Relaxed structures from a DFT study of interstitial Ti in InSe (R3m)

They can include metastable forms and reference structures, such as a clean host or a free molecule. Learned potentials proposed many of the starting structures, and made any amorphous part.

A periodic cell (In24Se24Ti, charge -1, atomic moments summing to 0.9 μB), relaxed in r2SCAN+rVV10:
49
Lattice="-8.0384 2.3205 -8.4174 -2.0096 -8.1217 -8.4174 -10.048 1.1602 8.4174" pbc="T T T"
In -10.106 -5.807 -14.032
Se -10.183 -3.567 -12.641
Se -10.112 -5.783 -9.738
Se -5.981 -5.809 -9.746
Se -12.24 -2.256 -9.721
Se -8.107 -2.329 -9.701
In -8.044 -4.69 -8.54
In -16.105 -4.588 -8.527
In -12.121 -4.555 -8.492
In -10.207 -1.204 -8.479
In -6.093 -1.239 -8.388
In -8.026 2.265 -8.406
In -8.046 -4.723 -5.772
In -3.95 -4.672 -5.718
In -12.094 -4.609 -5.712
In -16.13 -4.491 -5.713
In -13.85 -1.201 -5.716
In -10.227 -1.213 -5.689
In -6.021 -1.175 -5.591
In -18.199 -1.141 -5.424
Se -5.993 -5.837 -4.556
Se -14.137 -5.76 -4.48
Se -10.076 -5.794 -4.452
Se -8.123 -2.413 -4.443
Se -4.012 -2.363 -4.386
Se -16.02 -2.273 -4.35
Se -10.122 1.109 -4.421
Se -14.109 1.197 -4.405
Se -6.024 1.18 -4.408
Se -11.795 -2.576 -4.059
Ti -9.897 -3.596 -2.439
Se -7.879 -5.063 -1.964
Se -10.116 -1.074 -1.449
Se -6.072 -1.106 -1.43
Se -14.112 -1.16 -1.296
Se -2.007 -1.182 -1.295
Se -12.071 2.26 -1.261
Se -11.938 -4.682 -1.234
Se -16.108 2.223 -1.249
In -13.986 -3.485 -0.076
In -6.517 -3.481 -0.126
In -8.071 -0.018 -0.108
In -4.071 -0.047 -0.105
In -12.084 -0.062 -0.006
In -9.521 -3.382 0.293
In -8.084 -0.107 2.713
In -4.074 -0.067 2.668
In -12.052 -0.006 2.778
Se -10.066 -1.05 4.166

A periodic cell (In24Se24Ti, charge -1, atomic moments summing to 0.9 μB), relaxed in r2SCAN+rVV10:
49
Lattice="-8.0384 2.3205 -8.4174 -2.0096 -8.1217 -8.4174 -10.048 1.1602 8.4174" pbc="T T T"
In -10.051 -5.741 -14.15
Se -10.135 -3.476 -12.788
Se -6.039 -5.818 -9.767
Se -8.079 -2.379 -9.766
Se -11.983 -2.374 -9.72
Se -10.086 -6.013 -9.641
In -8.098 -4.727 -8.49
In -12.006 -4.689 -8.448
In -16.115 -4.623 -8.439
In -9.99 -1.144 -8.379
In -6.164 -1.144 -8.437
In -8.062 -4.754 -5.69
In -4.092 -4.696 -5.709
In -16.126 -4.646 -5.663
In -12.184 -4.637 -5.663
In -14.162 -1.114 -5.703
In -12.054 2.235 -5.685
In -10.172 -1.42 -5.577
In -6.122 -1.119 -5.643
Se -14.169 -5.952 -4.471
Se -4.044 -2.352 -4.506
Se -16.226 -2.286 -4.484
Se -9.981 1.096 -4.544
Se -6.046 -5.898 -4.406
Se -6.082 1.194 -4.386
Se -13.979 1.081 -4.309
Se -7.878 -2.51 -4.232
Se -10.122 -5.429 -4.141
Se -12.908 -2.716 -3.998
Ti -10.506 -3.014 -3.335
Se -10.248 -1.095 -1.754
Se -5.882 -1.207 -1.424
Se -11.917 -4.459 -1.26
Se -14.211 -1.128 -1.298
Se -1.95 -1.129 -1.3
Se -16.07 2.324 -1.347
Se -12.07 2.36 -1.28
Se -8.062 -4.558 -1.214
In -12.001 -6.883 -0.104
In -14.1 -3.467 -0.085
In -5.918 -3.465 -0.077
In -12.125 -0.032 -0.129
In -8.077 -0.419 -0.03
In -4.005 -0.007 -0.049
In -9.898 -3.105 0.101
In -12.02 -0.104 2.668
In -7.81 0.234 2.741
In -10.186 -3.335 2.843
Se -9.955 -1.007 4.01

A periodic cell (In24Se24Ti, charge -2, atomic moments summing to 1.6 μB), relaxed in r2SCAN+rVV10:
49
Lattice="-8.0384 2.3205 -8.4174 -2.0096 -8.1217 -8.4174 -10.048 1.1602 8.4174" pbc="T T T"
In -10.125 -5.778 -13.81
Se -10.023 -3.37 -12.605
Se -10.029 -5.832 -9.683
Se -12.004 -2.343 -9.677
Se -6.013 -5.826 -9.65
Se -8.032 -2.469 -9.626
In -16.539 -4.709 -8.568
In -12.153 -4.708 -8.468
In -3.978 -4.729 -8.372
In -9.978 -1.219 -8.364
In -8.046 -4.747 -8.325
In -19.539 -4.558 -8.102
In -15.754 -4.68 -5.757
In -12.39 -4.676 -5.685
In -18.103 -1.282 -5.68
In -14.09 -1.207 -5.719
In -6.042 -1.048 -5.655
In -11.934 2.263 -5.693
In -3.969 -4.66 -5.589
In -10.066 -1.2 -5.573
In -8.029 -4.681 -5.525
Se -14 1.14 -4.518
Se -10.191 -5.868 -4.443
Se -5.986 -5.871 -4.36
Se -12.122 -2.366 -4.389
Se -16.08 -2.301 -4.402
Se -4.038 -2.303 -4.414
Se -5.887 1.216 -4.37
Se -8 -2.323 -4.34
Se -10.136 1.049 -4.187
Se -13.757 -6.114 -3.937
Se -15.915 1.839 -1.931
Se -8.044 -4.609 -1.399
Se -12.063 -4.51 -1.441
Se -5.927 -1.179 -1.295
Se -10.062 -1.135 -1.255
Se -12.175 2.349 -1.303
Se -14.05 -1.231 -1.182
Se -1.81 -1.237 -1.221
In -10.035 -3.512 -0.074
In -6.039 -3.544 -0.078
In -7.979 -0.051 -0.081
In -3.845 -0.057 -0.053
In -16.099 0.034 -0.044
In -12.086 0.088 -0.018
In -8.013 -0.059 2.683
In -12.06 0.04 2.768
Se -10.027 -1.192 3.963
Ti -9.766 1.145 5.988

A periodic cell (In64Se64Ti, charge +1, atomic moments summing to 2.2 μB), relaxed in r2SCAN+rVV10:
129
Lattice="-16.0767 0 0 -8.0384 -13.9229 0 -8.0384 -4.641 16.8348" pbc="T T T"
In -6.026 -3.473 0.252
In -18.09 -10.435 2.748
In -10.043 -10.434 2.744
In -14.065 -3.471 2.748
In -24.118 -13.916 2.756
In -20.093 -13.916 2.756
In -16.092 -13.912 2.778
In -12.04 -13.908 2.776
In -22.106 -10.431 2.756
In -14.064 -10.437 2.757
In -20.096 -6.969 2.781
In -16.079 -6.951 2.758
In -12.054 -6.953 2.759
In -8.034 -6.965 2.773
In -18.071 -3.463 2.78
In -10.056 -3.463 2.776
In -6.025 -3.471 3.005
Se -20.099 -11.596 4.02
Se -16.081 -11.586 4.028
Se -12.05 -11.585 4.031
Se -8.038 -11.596 4.02
Se -18.078 -8.126 4.035
Se -14.068 -8.115 4.025
Se -10.051 -8.124 4.03
Se -16.063 -4.635 4.036
Se -12.066 -4.634 4.031
Se -14.067 -1.152 4.02
Se -14.067 -15.009 4.091
Se -6.031 -8.121 4.052
Se -20.039 -4.667 4.093
Se -8.091 -4.665 4.091
Se -10.055 -1.151 4.054
Se -2.004 -1.149 4.055
Se -18.127 -10.481 7.045
Se -14.066 -10.483 7.042
Se -16.105 -6.957 7.027
Se -12.032 -6.957 7.038
Se -14.066 -3.437 7.042
Se -24.116 -13.93 7.093
Se -20.094 -13.93 7.094
Se -16.068 -13.931 7.134
Se -12.065 -13.93 7.133
Se -10.007 -10.475 7.052
Se -22.105 -10.449 7.093
Se -20.09 -6.968 7.127
Se -8.042 -6.965 7.128
Se -18.087 -3.499 7.126
Se -10.047 -3.495 7.127
Se -6.026 -3.49 7.126
In -16.099 -9.3 8.242
In -14.072 -5.785 8.237
In -12.038 -9.3 8.252
In -22.104 -12.77 8.362
In -18.095 -12.77 8.375
In -14.066 -12.75 8.399
In -10.037 -12.768 8.373
In -20.093 -9.303 8.369
In -8.033 -9.299 8.37
In -22.103 -5.814 8.393
In -18.066 -5.822 8.39
In -10.065 -5.819 8.392
In -20.089 -2.329 8.394
In -16.068 -2.32 8.367
In -12.065 -2.319 8.369
In -8.039 -2.33 8.395
In -16.12 -9.319 11.019
In -12.01 -9.317 11.028
In -14.064 -5.757 11.015
In -28.129 -16.251 11.184
In -16.071 -16.251 11.184
In -24.099 -16.245 11.158
In -20.101 -16.244 11.159
In -26.108 -12.765 11.163
In -22.099 -12.766 11.153
In -18.092 -12.765 11.166
In -14.061 -12.796 11.203
In -24.108 -9.298 11.16
In -20.09 -9.301 11.16
In -22.101 -5.807 11.183
In -18.105 -5.791 11.195
In -10.02 -5.793 11.197
Se -24.104 -13.93 12.437
Se -20.097 -13.93 12.44
Se -22.101 -10.452 12.44
Se -18.058 -10.435 12.428
Se -10.068 -10.434 12.424
Se -14.067 -10.34 12.362
Se -15.978 -7.027 12.355
Se -12.151 -7.026 12.357
Se -14.063 -3.521 12.422
Se -16.084 -13.922 12.457
Se -12.039 -13.922 12.458
Se -20.087 -6.983 12.45
Se -8.037 -6.983 12.453
Se -18.067 -3.482 12.454
Se -10.059 -3.482 12.454
Se -6.025 -3.489 12.46
Ti -14.064 -8.105 14.098
Se -28.138 -16.237 15.522
Se -24.114 -16.25 15.533
Se -20.103 -16.249 15.528
Se -16.079 -16.238 15.525
Se -22.11 -12.756 15.536
Se -14.068 -12.766 15.501
Se -26.141 -12.742 15.529
Se -18.079 -12.742 15.526
Se -24.134 -9.273 15.531
Se -20.085 -9.275 15.534
Se -22.106 -5.796 15.525
Se -18.096 -5.791 15.504
Se -10.04 -5.79 15.503
Se -12.102 -9.25 15.614
Se -16.029 -9.248 15.609
Se -14.066 -5.843 15.617
In -28.144 -18.551 16.799
In -24.169 -18.553 16.819
In -20.043 -18.552 16.817
In -26.129 -15.071 16.792
In -22.106 -15.078 16.806
In -18.09 -15.07 16.789
In -14.069 -15.084 16.799
In -24.122 -11.593 16.806
In -20.095 -11.596 16.807
In -16.054 -11.636 16.813
In -12.086 -11.637 16.823
In -22.109 -8.118 16.793
In -18.113 -8.075 16.816
In -10.023 -8.071 16.821
In -8.03 -4.63 16.799

A periodic cell (In64Se64Ti, charge +2, atomic moments summing to 1.6 μB), relaxed in r2SCAN+rVV10:
129
Lattice="-16.0767 0 0 -8.0384 -13.9229 0 -8.0384 -4.641 16.8348" pbc="T T T"
In -6.033 -3.486 0.379
In -18.095 -10.448 2.742
In -10.044 -10.447 2.741
In -14.068 -3.477 2.742
In -24.115 -13.924 2.755
In -20.103 -13.921 2.755
In -16.083 -13.927 2.774
In -12.056 -13.923 2.772
In -22.107 -10.45 2.755
In -14.07 -10.445 2.755
In -20.102 -6.967 2.775
In -16.08 -6.964 2.756
In -12.061 -6.965 2.757
In -8.04 -6.966 2.772
In -18.085 -3.48 2.774
In -10.052 -3.48 2.772
In -6.034 -3.485 3.13
Se -20.098 -11.605 4.022
Se -16.087 -11.603 4.017
Se -12.053 -11.6 4.017
Se -8.041 -11.606 4.019
Se -18.09 -8.133 4.018
Se -14.07 -8.125 4.025
Se -10.05 -8.132 4.018
Se -6.033 -8.129 4.032
Se -16.071 -4.64 4.018
Se -12.065 -4.641 4.019
Se -14.07 -1.164 4.019
Se -10.055 -1.162 4.033
Se -2.011 -1.162 4.034
Se -14.068 -14.998 4.124
Se -20.023 -4.686 4.124
Se -8.121 -4.69 4.127
Se -24.116 -13.932 7.11
Se -20.096 -13.932 7.111
Se -16.078 -13.93 7.143
Se -12.058 -13.932 7.142
Se -22.105 -10.452 7.11
Se -18.119 -10.472 7.072
Se -14.067 -10.472 7.054
Se -10.017 -10.47 7.073
Se -20.095 -6.974 7.143
Se -16.093 -6.962 7.054
Se -12.042 -6.962 7.052
Se -8.043 -6.973 7.142
Se -18.085 -3.49 7.142
Se -14.068 -3.452 7.074
Se -10.052 -3.49 7.144
Se -6.031 -3.491 7.14
In -16.093 -9.302 8.265
In -12.042 -9.3 8.267
In -14.067 -5.791 8.265
In -26.112 -12.768 8.386
In -22.106 -12.772 8.379
In -18.1 -12.769 8.388
In -14.067 -12.753 8.38
In -24.111 -9.306 8.386
In -20.098 -9.307 8.387
In -22.107 -5.815 8.405
In -18.069 -5.821 8.378
In -10.068 -5.82 8.38
In -20.095 -2.33 8.406
In -16.067 -2.318 8.386
In -12.069 -2.318 8.389
In -8.042 -2.329 8.407
In -16.136 -9.325 11.041
In -11.994 -9.325 11.043
In -14.066 -5.735 11.041
In -28.139 -16.255 11.194
In -16.071 -16.254 11.194
In -24.109 -16.239 11.174
In -20.103 -16.238 11.176
In -26.112 -12.77 11.173
In -22.104 -12.768 11.168
In -18.097 -12.769 11.176
In -14.066 -12.845 11.182
In -24.108 -9.302 11.174
In -20.099 -9.3 11.174
In -22.105 -5.803 11.193
In -18.151 -5.772 11.179
In -9.982 -5.771 11.181
Se -18.065 -10.438 12.444
Se -14.066 -10.367 12.374
Se -10.066 -10.44 12.445
Se -16.004 -7.01 12.372
Se -12.128 -7.009 12.373
Se -14.068 -3.51 12.444
Se -24.111 -13.928 12.454
Se -20.099 -13.927 12.456
Se -16.088 -13.925 12.467
Se -12.045 -13.925 12.466
Se -22.104 -10.452 12.455
Se -20.096 -6.983 12.466
Se -8.037 -6.984 12.466
Se -18.074 -3.483 12.466
Se -10.06 -3.481 12.466
Se -6.029 -3.49 12.472
Ti -14.066 -8.124 14.006
Se -24.109 -16.26 15.525
Se -20.111 -16.26 15.524
Se -28.138 -16.247 15.521
Se -16.081 -16.249 15.519
Se -26.136 -12.751 15.526
Se -22.111 -12.767 15.529
Se -18.086 -12.753 15.526
Se -14.072 -12.785 15.501
Se -24.136 -9.289 15.525
Se -20.085 -9.289 15.526
Se -22.111 -5.806 15.519
Se -18.107 -5.796 15.501
Se -10.038 -5.798 15.503
Se -15.973 -9.223 15.647
Se -14.073 -5.93 15.649
Se -12.169 -9.226 15.65
In -26.129 -15.086 16.79
In -22.11 -15.083 16.807
In -18.09 -15.089 16.789
In -14.072 -15.107 16.801
In -16.058 -11.664 16.811
In -12.086 -11.665 16.814
In -24.117 -11.608 16.808
In -20.104 -11.609 16.809
In -22.111 -8.124 16.79
In -18.129 -8.076 16.812
In -10.014 -8.078 16.813
In -20.118 -4.636 16.801
In -16.145 -4.636 16.813
In -12.001 -4.636 16.812
In -8.027 -4.636 16.801

A periodic cell (In64Se64Ti, atomic moments summing to 1.6 μB), relaxed in r2SCAN+rVV10:
129
Lattice="-16.0767 0 0 -8.0384 -13.9229 0 -8.0384 -4.641 16.8348" pbc="T T T"
In -20.14 -13.961 2.664
In -16.023 -13.958 2.67
In -18.077 -10.4 2.668
In -18.08 -3.488 2.749
In -12.04 -13.954 2.763
In -24.108 -13.946 2.758
In -22.13 -10.426 2.798
In -14.027 -10.434 2.788
In -10.039 -10.446 2.78
In -20.084 -6.955 2.76
In -16.085 -6.95 2.767
In -12.044 -6.97 2.783
In -8.039 -6.973 2.782
In -14.072 -3.483 2.758
In -10.037 -3.528 2.801
In -6.007 -3.494 2.757
Se -18.084 -14.998 3.999
Se -20.011 -11.659 3.996
Se -16.143 -11.655 4.006
Se -12.05 -11.63 4.046
Se -18.086 -8.142 4.027
Se -14.075 -8.123 4.045
Se -16.074 -4.635 4.039
Se -4.005 -4.645 4.042
Se -14.051 -1.164 4.033
Se -6.031 -1.171 4.026
Se -1.993 -1.178 4.041
Se -8.032 -11.628 4.051
Se -10.043 -8.133 4.064
Se -6.011 -8.117 4.057
Se -12.066 -4.641 4.055
Se -8.014 -4.646 4.058
Ti -18.122 -12.788 5.828
Se -16.009 -13.962 7.028
Se -11.99 -13.939 7.045
Se -18.077 -10.376 7.041
Se -16.049 -6.873 7.024
Se -22.087 -10.441 7.119
Se -13.994 -10.406 7.077
Se -10.007 -10.444 7.114
Se -20.075 -6.973 7.133
Se -8.02 -6.956 7.127
Se -12.029 -6.936 7.11
Se -18.071 -3.468 7.129
Se -10.038 -3.473 7.123
Se -6.024 -3.464 7.141
Se -14.017 -3.433 7.146
Se -24.054 -13.906 7.151
Se -19.996 -13.863 7.191
In -15.989 -9.186 8.332
In -24.093 -16.233 8.398
In -20.03 -16.18 8.421
In -16.092 -16.226 8.408
In -12.042 -16.216 8.388
In -26.102 -12.775 8.377
In -22.021 -12.737 8.422
In -13.969 -12.724 8.364
In -24.09 -9.277 8.396
In -20.084 -9.306 8.407
In -12.001 -9.256 8.375
In -22.078 -5.792 8.388
In -18.054 -5.8 8.378
In -14.052 -5.772 8.368
In -10.028 -5.789 8.397
In -16.97 -12.125 9.014
In -16.136 -9.354 11.117
In -24.127 -16.258 11.181
In -28.139 -16.228 11.177
In -20.14 -16.235 11.22
In -16.088 -16.207 11.203
In -18.393 -12.956 11.249
In -26.176 -12.779 11.163
In -22.113 -12.811 11.222
In -14.117 -12.808 11.152
In -24.108 -9.292 11.18
In -20.063 -9.326 11.201
In -12.055 -9.288 11.155
In -14.106 -5.856 11.154
In -22.098 -5.808 11.168
In -18.061 -5.835 11.166
In -10.049 -5.798 11.181
Se -24.175 -13.933 12.439
Se -22.108 -10.459 12.45
Se -14.083 -10.458 12.37
Se -10.052 -10.45 12.43
Se -20.093 -6.976 12.425
Se -12.064 -6.971 12.426
Se -8.036 -6.966 12.44
Se -18.101 -3.508 12.43
Se -14.101 -3.548 12.435
Se -10.06 -3.482 12.449
Se -6.033 -3.49 12.43
Se -16.099 -13.924 12.477
Se -12.066 -13.937 12.477
Se -18.092 -10.482 12.471
Se -16.085 -7.007 12.45
Se -20.332 -14.066 12.714
Se -24.103 -16.252 15.493
Se -28.145 -16.248 15.499
Se -26.124 -12.743 15.516
Se -24.112 -9.293 15.53
Se -12.058 -9.297 15.524
Se -22.126 -5.828 15.501
Se -18.082 -5.831 15.496
Se -14.039 -5.832 15.513
Se -10.042 -5.814 15.528
Se -20.1 -16.262 15.582
Se -16.066 -16.25 15.567
Se -22.112 -12.774 15.585
Se -18.09 -12.776 15.555
Se -14.072 -12.778 15.564
Se -20.083 -9.289 15.569
Se -16.084 -9.296 15.561
In -26.122 -15.081 16.722
In -20.106 -4.663 16.721
In -16.061 -4.662 16.723
In -30.122 -15.101 16.824
In -22.127 -15.108 16.819
In -18.081 -15.092 16.828
In -24.127 -11.597 16.821
In -20.09 -11.612 16.831
In -16.082 -11.615 16.827
In -12.056 -11.605 16.809
In -22.11 -8.131 16.807
In -18.078 -8.112 16.827
In -14.058 -8.141 16.805
In -10.048 -8.135 16.795
In -24.112 -4.661 16.807
In -12.045 -4.674 16.816

A periodic cell (In64Se64Ti, charge +1, atomic moments summing to 2.3 μB), relaxed in r2SCAN+rVV10:
129
Lattice="-16.0767 0 0 -8.0384 -13.9229 0 -8.0384 -4.641 16.8348" pbc="T T T"
In -6.029 -3.474 0.263
In -18.089 -10.436 2.743
In -10.045 -10.434 2.742
In -14.065 -3.471 2.745
In -24.114 -13.916 2.752
In -20.097 -13.915 2.751
In -16.084 -13.915 2.774
In -12.049 -13.911 2.773
In -22.105 -10.436 2.75
In -14.067 -10.438 2.755
In -20.099 -6.961 2.776
In -16.078 -6.955 2.756
In -12.053 -6.954 2.756
In -8.035 -6.959 2.77
In -18.079 -3.467 2.776
In -10.052 -3.468 2.772
In -6.028 -3.475 3.016
Se -20.097 -11.596 4.015
Se -16.083 -11.59 4.024
Se -12.051 -11.588 4.024
Se -8.038 -11.596 4.014
Se -18.086 -8.124 4.024
Se -14.066 -8.116 4.022
Se -10.047 -8.122 4.024
Se -6.031 -8.121 4.04
Se -16.067 -4.634 4.025
Se -12.063 -4.633 4.024
Se -14.067 -1.152 4.016
Se -10.054 -1.151 4.04
Se -2.005 -1.149 4.042
Se -14.066 -15.014 4.095
Se -20.041 -4.665 4.098
Se -8.092 -4.666 4.096
Se -14.065 -10.479 7.039
Se -16.099 -6.959 7.036
Se -12.033 -6.959 7.037
Se -24.115 -13.928 7.103
Se -20.094 -13.93 7.102
Se -16.07 -13.928 7.141
Se -12.061 -13.928 7.141
Se -18.122 -10.475 7.056
Se -10.011 -10.47 7.058
Se -22.106 -10.449 7.1
Se -20.09 -6.968 7.138
Se -8.044 -6.966 7.138
Se -18.086 -3.492 7.138
Se -10.045 -3.494 7.139
Se -6.027 -3.49 7.132
Se -14.065 -3.443 7.052
In -16.092 -9.301 8.246
In -14.067 -5.79 8.241
In -12.042 -9.299 8.252
In -22.103 -12.769 8.37
In -18.096 -12.767 8.379
In -10.036 -12.764 8.378
In -14.066 -12.746 8.397
In -20.095 -9.305 8.374
In -8.035 -9.301 8.375
In -22.104 -5.812 8.399
In -18.064 -5.821 8.39
In -10.069 -5.821 8.392
In -16.064 -2.32 8.373
In -12.065 -2.321 8.375
In -8.036 -2.328 8.401
In -4.017 -2.328 8.402
In -16.123 -9.318 11.024
In -12.004 -9.319 11.028
In -14.065 -5.75 11.017
In -28.131 -16.252 11.189
In -16.071 -16.253 11.189
In -24.104 -16.242 11.161
In -20.1 -16.243 11.163
In -26.111 -12.768 11.166
In -22.101 -12.768 11.159
In -18.092 -12.768 11.167
In -14.063 -12.807 11.203
In -24.108 -9.298 11.163
In -20.094 -9.299 11.163
In -22.101 -5.805 11.187
In -18.116 -5.788 11.196
In -10.008 -5.786 11.196
Se -24.107 -13.929 12.441
Se -20.096 -13.929 12.442
Se -22.102 -10.451 12.441
Se -18.061 -10.437 12.427
Se -14.064 -10.35 12.362
Se -10.065 -10.438 12.427
Se -15.987 -7.016 12.356
Se -12.139 -7.015 12.352
Se -14.065 -3.515 12.423
Se -16.087 -13.925 12.462
Se -12.039 -13.924 12.462
Se -20.093 -6.985 12.458
Se -8.033 -6.984 12.459
Se -18.067 -3.48 12.459
Se -10.059 -3.478 12.46
Se -6.025 -3.488 12.463
Ti -14.06 -8.106 14.077
Se -28.135 -16.238 15.522
Se -24.111 -16.248 15.526
Se -20.105 -16.247 15.524
Se -16.08 -16.237 15.52
Se -22.109 -12.756 15.532
Se -14.067 -12.768 15.499
Se -26.133 -12.744 15.525
Se -18.082 -12.743 15.524
Se -24.127 -9.276 15.526
Se -20.084 -9.277 15.525
Se -22.108 -5.798 15.522
Se -18.098 -5.79 15.496
Se -10.039 -5.791 15.498
Se -16.023 -9.241 15.604
Se -12.109 -9.245 15.61
Se -14.068 -5.853 15.61
In -24.171 -18.554 16.814
In -20.044 -18.553 16.812
In -26.125 -15.073 16.789
In -22.107 -15.078 16.804
In -18.09 -15.073 16.787
In -14.069 -15.087 16.795
In -24.119 -11.595 16.805
In -20.098 -11.596 16.805
In -16.054 -11.638 16.809
In -12.082 -11.641 16.816
In -22.106 -8.119 16.791
In -18.115 -8.072 16.811
In -10.019 -8.072 16.815
In -20.106 -4.631 16.795
In -8.031 -4.63 16.795

A periodic cell (In24Se24Ti, atomic moments summing to 1.6 μB), relaxed in r2SCAN+rVV10:
49
Lattice="-8.0384 2.3205 -8.4174 -2.0096 -8.1217 -8.4174 -10.048 1.1602 8.4174" pbc="T T T"
In -9.974 -5.852 -14.138
Se -9.984 -3.56 -12.847
Se -8.004 -2.267 -9.76
Se -6.045 -5.786 -9.723
Se -10.039 -5.743 -9.743
Se -12.134 -2.234 -9.665
In -16.048 -4.601 -8.506
In -12.079 -4.623 -8.464
In -8.026 -4.567 -8.475
In -10.002 -1.103 -8.519
In -16.08 -4.604 -5.712
In -12.067 -4.619 -5.677
In -8.129 -4.584 -5.687
In -3.896 -4.644 -5.711
In -10.075 -1.099 -5.719
In -6.063 -1.427 -5.544
In -14.122 -1.075 -5.54
Se -10.09 -5.881 -4.457
Se -5.966 1.087 -4.491
Se -14.077 -5.742 -4.395
Se -5.993 -5.587 -4.364
Se -16.129 -2.302 -4.395
Se -12.094 -2.278 -4.448
Se -10.011 1.196 -4.422
Se -14.035 1.267 -4.367
Se -3.654 -2.536 -4.149
Se -8.676 -2.601 -4.041
Ti -6.217 -3.073 -3.312
Se -6.077 -1.162 -1.459
Se -12.043 -4.603 -1.382
Se -1.943 -1.111 -1.365
Se -16.034 2.378 -1.362
Se -12.051 2.351 -1.358
Se -7.934 -4.538 -1.333
Se -14.101 -1.133 -1.337
Se -10.127 -1.08 -1.325
In -12.005 -6.912 -0.08
In -14.057 -3.46 -0.083
In -10.051 -3.425 -0.122
In -8.086 0.035 -0.108
In -4.004 -0.035 -0.092
In -12.144 0.048 -0.035
In -16.061 0.078 0.046
In -6.037 -3.342 0.123
In -10.063 -3.492 2.674
In -8.007 -0.033 2.675
In -3.981 0.079 2.727
In -12.091 0.069 2.755
Se -10.027 -1.161 3.911

A periodic cell (In24Se24Ti, atomic moments summing to 1.5 μB), relaxed in r2SCAN+rVV10:
49
Lattice="-8.0384 2.3205 -8.4174 -2.0096 -8.1217 -8.4174 -10.048 1.1602 8.4174" pbc="T T T"
In -9.966 -5.796 -14.072
Se -10.061 -3.487 -12.813
Se -9.945 -5.564 -9.97
Se -6.046 -5.837 -9.674
Se -8.019 -2.357 -9.667
Se -12.121 -2.315 -9.677
In -12.016 -4.692 -8.461
In -16.107 -4.691 -8.352
In -8.031 -4.676 -8.374
In -4.025 -4.659 -8.429
In -10.072 -1.222 -8.446
In -8.081 2.245 -8.43
In -12.04 -4.766 -5.685
In -4.05 -4.665 -5.653
In -10.066 -1.319 -5.667
In -14.102 -1.185 -5.668
In -16.051 -4.695 -5.571
In -8.07 -4.698 -5.586
In -18.075 -1.159 -5.614
In -6.03 -1.198 -5.648
Se -12.118 -2.433 -4.456
Se -10.038 1.104 -4.483
Se -14.034 -5.876 -4.355
Se -6.031 -5.85 -4.351
Se -8.023 -2.358 -4.357
Se -10.059 -5.807 -4.27
Se -16.078 -2.361 -4.347
Se -4.067 -2.376 -4.314
Se -6.019 1.111 -4.339
Se -13.958 1.008 -4.183
Ti -9.941 0.925 -1.794
Se -10.291 -1.596 -1.708
Se -12.099 2.367 -1.385
Se -8.057 -4.73 -1.25
Se -16.077 2.277 -1.255
Se -12.088 -4.728 -1.248
Se -13.997 -1.164 -1.224
Se -2.081 -1.205 -1.245
Se -6.258 -1.08 -1.18
In -10.07 -3.555 0.01
In -6.102 -3.435 -0.026
In -16.036 -0.055 -0.006
In -4.142 -0.05 -0.014
In -11.851 -0.111 0.081
In -8.353 0.082 0.239
In -4.136 -0.033 2.779
In -12.058 -0.115 2.868
In -7.911 -0.082 2.975
Se -10.028 -1.225 4.16

A periodic cell (In24Se24Ti, charge +3, net moment 1 μB), relaxed in HSE06:
49
Lattice="-8.0384 2.3205 -8.4174 -2.0096 -8.1217 -8.4174 -10.048 1.1602 8.4174" pbc="T T T"
In -10.019 -5.795 -14.07
Se -10.042 -3.463 -12.837
Se -6.05 -5.866 -9.771
Se -10.079 -5.812 -9.766
Se -8.084 -2.324 -9.769
Se -12.183 -2.225 -9.612
In -16.044 -4.697 -8.461
In -12.097 -4.701 -8.477
In -8.049 -4.661 -8.548
In -9.988 -1.119 -8.443
In -14.068 -1.13 -8.033
In -8.077 -4.695 -5.778
In -3.97 -4.7 -5.78
In -6.033 -1.081 -5.796
In -16.064 -4.63 -5.66
In -12.055 -4.625 -5.676
In -10.106 -1.127 -5.619
In -12.057 2.233 -5.63
In -14.072 -1.148 -5.269
Se -14.055 -5.799 -4.399
Se -10.039 -5.797 -4.438
Se -6.023 -5.711 -4.401
Se -7.927 -2.392 -4.433
Se -4.124 -2.385 -4.42
Se -6.003 1.14 -4.406
Se -10.021 1.174 -4.357
Se -16.147 -2.367 -4.302
Se -11.981 -2.373 -4.288
Se -14.076 1.265 -4.276
Ti -5.983 -3.446 -2.855
Se -14.09 -1.187 -1.359
Se -12.012 -4.659 -1.328
Se -10.099 -1.152 -1.325
Se -1.972 -1.156 -1.291
Se -12.067 2.275 -1.329
Se -16.064 2.366 -1.337
Se -7.862 -4.553 -1.244
Se -6.028 -1.289 -1.231
In -16.098 0.008 -0.163
In -14.077 -3.52 -0.148
In -10.067 -3.437 -0.051
In -12.13 -0.039 -0.051
In -8.123 0.006 -0.06
In -12.016 -6.945 -0.017
In -3.948 -0.001 -0.034
In -10.024 -3.486 2.748
In -8.03 -0.001 2.743
In -11.979 0.039 2.755
Se -10.031 -1.168 4.015
